Computed properties of PtPd3Mn4 (I4/mmm)

This crystal was built from PtPd3Ni4 (I4/mmm) by replacing Ni by Mn.

Structure relaxed by r2SCAN in our DFT code. Also run on that structure: PBEsol+SOC (VASP). Relaxed separately: the hybrid HSE03 (our DFT code) and PBEsol (our DFT code).

Computing times, on virtual CPUs of a shared AMD EPYC server
Method | k-points | One run
r2SCAN (our DFT code) | 9×9×9 | 2.3 min on 1 CPU
PBEsol (our DFT code) | 9×9×9 | 88 s on 1 CPU
PBEsol+SOC (VASP) | 9×9×9 | not given
r2SCAN (our DFT code, second run) | 9×9×9 | 91 s on 1 CPU
r2SCAN-L (VASP) | 9×9×9 | not given
HSE03 (our DFT code) | 7×7×7 | 36 s on 16 CPUs
PBEsol+DMFT (w2dynamics) | 8×8×8 | not given
One run is the wall time to compute the 8-atom cell from scratch, at fixed geometry with those k-points, plus any analysis of its bands, orbitals and charges, which differs between methods. DMFT's k-points and times are for primitive cells, which can have fewer atoms, and one run covers its bands and all the iterations of its loop.

The formation energy's elemental references include antiferromagnetic fcc Mn. HSE03 tends to make a metal's bands too wide and its moments too large, so a GGA is often nearer to measurement. HSE03 is the screened hybrid HSE with about the range that was first printed for it, which is shorter than HSE06's. The density of states is a broadened average over interpolated bands, and can be 20% or more from the value at the Fermi level itself. Bulk PtPd3Mn4 was computed with parallel spins. At its relaxed geometry under PBEsol, the lower of two antiparallel starts ends about 160 meV per magnetic atom lower, so the moment, gap and stability given are not the ground state's.

Tetragonal, I4/mmm (No. 139), with a = 4.250 Å, c = 13.310 Å
Mn 8g (0, 1/2, 0.1248)
Pd 2a (0, 0, 0), 4e (0, 0, 0.2504)
Pt 2b (0, 0, 1/2)

At 0 K, r2SCAN finds no imaginary vibration at the zone centre.

Property | Method and value
Formation energy (eV/atom) | r2SCAN gives −0.541, PBEsol gives −0.120
Spin moment per atom (μB) | r2SCAN gives 2.29, HSE03 gives 2.38, PBEsol gives 2.19, PBEsol+SOC gives 2.21
Volume per atom (Å³) | r2SCAN gives 15.03, HSE03 gives 15.53, PBEsol gives 14.42
Bulk modulus (GPa) | PBEsol gives 163
Density of states at E_F (states/eV per atom) | r2SCAN gives 0.32, HSE03 gives 0.30, PBEsol gives 0.50, PBEsol+SOC gives 0.49
Shear modulus (GPa) | PBEsol gives 58
Debye temperature from elasticity (K) | PBEsol gives 322
Highest phonon at Γ (cm⁻¹) | r2SCAN gives 238, PBEsol gives 245

It has no band gap in r2SCAN. It has none in HSE03 either. Dynamical mean-field theory (PBEsol+DMFT in w2dynamics; U = 6 eV and J = 0.76 eV on Mn d; U = 5.1 eV and J = 0.7 eV on Pd d) describes the paramagnet at 600 K. Such results depend on U and J. The paramagnet is a bad metal with frozen moments, and no quasiparticles at the Fermi level. It has unscreened d moments of up to 4.0 μB.